Relaxed structures: Cd3SSe2

Films of Cd3SSe2 with (10-10) faces were cut to different thicknesses. Each has the bulk's composition, and bare surfaces. Indices refer to the conventional cell of the ordered crystal (P-3m1). On the cubic axes of the simpler crystal in which S and Se aren't told apart, (10-10) is of the type {211}. The in-plane lattice was held at the bulk's, and all atoms relaxed.

The (10-10) surface of Cd3SSe2 (P-3m1), 3.4 Å film, relaxed in PBEsol (VASP):
6
Lattice="3.9284 0 0 0 9.6432 0 0 0 15.2696" pbc="T T F"
Se 0 8.617 6.067
Cd 0 6.336 6.987
Cd 1.964 0 7.635
S 1.964 4.822 7.635
Cd 0 3.308 8.283
Se 0 1.026 9.203

The (10-10) surface of Cd3SSe2 (P-3m1), 6.8 Å film, relaxed in PBEsol (VASP):
12
Lattice="3.9284 0 0 0 9.6432 0 0 0 18.674" pbc="T T F"
Se 0 7.605 6.542
Cd 0 3.514 7.103
Cd 1.964 9.081 7.435
S 1.964 4.755 7.837
Se 0 1.253 8.292
Cd 0 6.688 8.95
Cd 1.964 2.955 9.724
Se 1.964 8.391 10.382
S 0 4.888 10.837
Cd 0 0.562 11.239
Cd 1.964 6.129 11.571
Se 1.964 2.038 12.132

The (10-10) surface of Cd3SSe2 (P-3m1), 10.2 Å film, relaxed in PBEsol (VASP):
18
Lattice="3.9284 0 0 0 9.6432 0 0 0 22.0783" pbc="T T F"
Se 0 7.338 6.334
Cd 1.964 8.876 7.167
Cd 0 3.145 7.36
S 1.964 4.599 7.717
Se 0 0.822 8.275
Cd 0 6.484 8.789
Cd 1.964 3.39 9.937
Se 1.964 7.918 10.191
Cd 0 0 11.039
S 0 4.822 11.039
Se 1.964 1.725 11.888
Cd 1.964 6.253 12.141
Cd 0 3.159 13.289
Se 0 8.821 13.804
S 1.964 5.044 14.361
Cd 0 6.498 14.718
Cd 1.964 0.768 14.911
Se 0 2.305 15.745

The (10-10) surface of Cd3SSe2 (P-3m1), 13.6 Å film, relaxed in PBEsol (VASP):
24
Lattice="3.9284 0 0 0 9.6432 0 0 0 25.4827" pbc="T T F"
Se 0 6.853 6.199
Cd 1.964 8.48 6.728
Cd 0 3.051 7.435
Se 0 0.564 7.522
S 1.964 4.461 7.879
Cd 0 6.449 8.79
Se 1.964 7.88 10.08
Cd 0 0.231 10.179
Cd 1.964 3.606 10.216
S 0 4.973 11.207
Se 1.964 1.489 11.673
Cd 1.964 6.576 12.385
Cd 0 3.067 13.098
Se 0 8.154 13.81
S 1.964 4.67 14.276
Cd 0 6.037 15.267
Cd 1.964 9.412 15.304
Se 0 1.763 15.403
Cd 1.964 3.194 16.693
S 0 5.182 17.604
Cd 1.964 6.593 18.048
Se 1.964 9.079 17.961
Cd 0 1.164 18.755
Se 1.964 2.79 19.283
